Monoclinic BiSbSe2Te from first principles

The starting structure is that of Sb2Se2Te (R-3m), with 1/2 of the Sb replaced by Bi in one ordered arrangement.

Method
VASP relaxed the cell in PBE+D3(BJ), with PBE PAW potentials (Se, Sb, Te, Bi_d), a 450 eV cutoff, Gaussian smearing of 0.02 eV. That geometry also served for the hybrid HSE06@PBE (GPAW). A copy was also relaxed with the machine-learned potential PET-OMat-S+D3(BJ).

Computing times, on virtual CPUs of a shared server
Method | k-points | One run
PBE+D3(BJ) (VASP) | 4×6×3 | not given
r2SCAN+rVV10 (VASP) | 4×6×3 | not given
HSE06@PBE (GPAW) | 2×3×2 | 2.3 min on 2 CPUs
PET-OMat-S+D3(BJ) | n/a | under 1 s on 1 CPU
One run is the wall time to compute the 10-atom cell from scratch, at fixed geometry with those k-points, plus any analysis of its bands, orbitals and charges, which differs between methods.

Spin-orbit coupling is left out of the properties listed below, though the crystal holds Bi and Te.

Structure
The crystal is monoclinic, P2/m (No. 10), with a = 7.235 Å, b = 4.165 Å, c = 9.916 Å, β = 104.1°. Its sites are Se 2m (0.200, 0, 0.630), 2n (0.280, 1/2, 0.377); Sb 2n (0.095, 1/2, 0.787); Te 1a (0, 0, 0), 1e (1/2, 1/2, 0); Bi 2m (0.404, 0, 0.219).

Stability
At 0 K, local-orbital LDA in the program CP2K finds no imaginary vibration at the zone centre.

Properties
Method | Band gap (eV) | Formation energy (eV/atom) | Volume per atom (Å³) | Bulk modulus (GPa)
PBE+D3(BJ) | 0.32 | −0.254 | 28.98 | n/a
HSE06@PBE | 0.70 | n/a | n/a | n/a
PET-OMat-S+D3(BJ) | n/a | −0.254 | 29.08 | 36

In PBE+D3(BJ) the gap is direct; the valence edge is mainly Se p; the conduction edge is mainly Bi p and Sb p.

Experiment
The measured band gap is 0.3 eV at 77 K (Xu et al., 2014; the middle of 3 reports; on samples of about this composition whose sites are disordered), while HSE06@PBE gives 0.70 eV.